Relaxed structures: Sb4SSe3I4

In Sb4SSe3I4, one Se atom in 6 (site 2 of 3) was replaced by P or Cl. All runs used one cell of 24 atoms, in which the atoms and the lattice relaxed.

P substituting for Se (site 2 of 3) in Sb4SSe3I4 (Pm), 1 in 6, relaxed in PBE+D3(BJ) (VASP):
24
Lattice="0 -8.1052 0 8.603 0 0.0157 0.0194 -4.0526 10.2952" pbc="T T T"
Se 7.145 -6.094 0.566
Se 7.145 -2.012 0.566
Sb 1.102 -5.993 1.189
Sb 1.102 -2.112 1.189
I 4.226 -8.105 1.817
I 4.196 -4.053 1.816
I 8.399 -8.105 3.436
I 8.478 -4.053 3.393
Sb 5.406 -6.098 3.91
Sb 5.406 -2.007 3.91
Se 2.853 -6.092 4.642
Se 2.853 -2.014 4.642
S 5.654 -8.105 5.662
S 5.667 -4.053 5.651
Sb 3.272 -8.105 6.52
Sb 3.291 -4.053 6.487
I 0.139 -10.129 6.904
I 0.139 -6.081 6.904
I 4.483 -10.142 8.568
I 4.483 -6.069 8.568
Sb 7.599 -8.105 9.015
Sb 7.501 -4.053 8.967
P 1.462 -8.105 9.727
Se 1.466 -4.053 9.684

Cl substituting for Se (site 2 of 3) in Sb4SSe3I4 (Pm), 1 in 6, relaxed in PBE+D3(BJ) (VASP):
24
Lattice="0 -8.2249 0 8.5658 0 0.0593 0.0712 -4.1125 10.323" pbc="T T T"
Se 7.153 -6.122 0.547
Se 7.153 -2.103 0.547
Sb 1.1 -6.196 1.327
Sb 1.1 -2.029 1.327
I 4.244 -8.225 1.848
I 4.25 -4.112 1.906
I 8.558 -8.225 3.359
I 8.506 -4.112 3.461
Sb 5.402 -6.145 3.951
Sb 5.402 -2.079 3.951
Se 2.865 -6.187 4.677
Se 2.865 -2.038 4.677
S 5.675 -8.225 5.676
S 5.635 -4.112 5.679
Sb 3.291 -8.225 6.494
Sb 3.249 -4.112 6.532
I 0.144 -10.263 6.924
I 0.144 -6.187 6.924
I 4.527 -10.3 8.566
I 4.527 -6.15 8.566
Sb 7.176 -8.225 9.001
Sb 7.577 -4.112 8.975
Se 1.539 -4.112 9.775
Cl 1.561 -8.225 9.894
